Relaxed structures from a DFT study of interstitial Cu in MoS2 (R3m)

They can include metastable forms and reference structures, such as a clean host or a free molecule. Learned potentials proposed many of the starting structures, and made any amorphous part.

A periodic cell (CuMo16S32, charge -1), relaxed in DD-RSH-CAM with forces of up to 0.14 eV/Å left:
49
Lattice="6.3508 -3.6667 -6.1949 0 7.3333 -6.1949 6.3508 3.6667 6.1949" pbc="T T T"
Cu 4.706 4.558 -9.172
S 7.938 0.942 -7.737
S 6.385 3.674 -7.726
Mo 3.196 1.837 -6.197
Mo 6.333 1.84 -6.199
Mo 4.766 4.606 -6.187
Mo 7.963 4.612 -6.205
S 6.329 -1.823 -4.693
S 4.766 0.919 -4.66
S 7.945 0.926 -4.686
S 3.165 3.691 -4.663
S 6.362 3.691 -4.663
S 9.544 3.693 -4.669
S 1.573 6.454 -4.691
S 7.958 6.453 -4.69
S 11.118 6.472 -4.682
S 4.764 6.451 -4.646
S 1.597 -0.894 -1.554
S 4.766 -0.863 -1.558
S 7.932 -0.894 -1.555
S 3.187 1.859 -1.562
S 6.343 1.858 -1.557
S 9.525 1.862 -1.587
S 4.763 4.6 -1.57
S 11.114 4.615 -1.578
S 6.342 7.349 -1.566
S 3.183 7.35 -1.565
S 7.939 4.605 -1.54
S 9.487 7.334 -1.527
Mo 9.552 0.021 -0.053
Mo 3.187 0.03 -0.009
Mo 6.345 0.027 -0.007
Mo 1.603 2.759 -0.04
Mo 4.763 2.774 -0.014
Mo 7.931 2.759 -0.038
Mo 11.116 2.776 -0.047
Mo 3.195 5.519 -0.019
Mo 6.334 5.52 -0.018
Mo 4.766 8.267 -0.038
Mo 7.913 8.279 -0.009
S 9.558 1.843 1.503
S 3.179 1.858 1.532
S 6.348 1.859 1.531
S 4.764 4.607 1.531
S 7.934 4.593 1.512
S 6.335 7.36 1.527
S 4.764 2.76 4.583
S 6.354 5.53 4.608
Mo 6.331 3.687 6.141
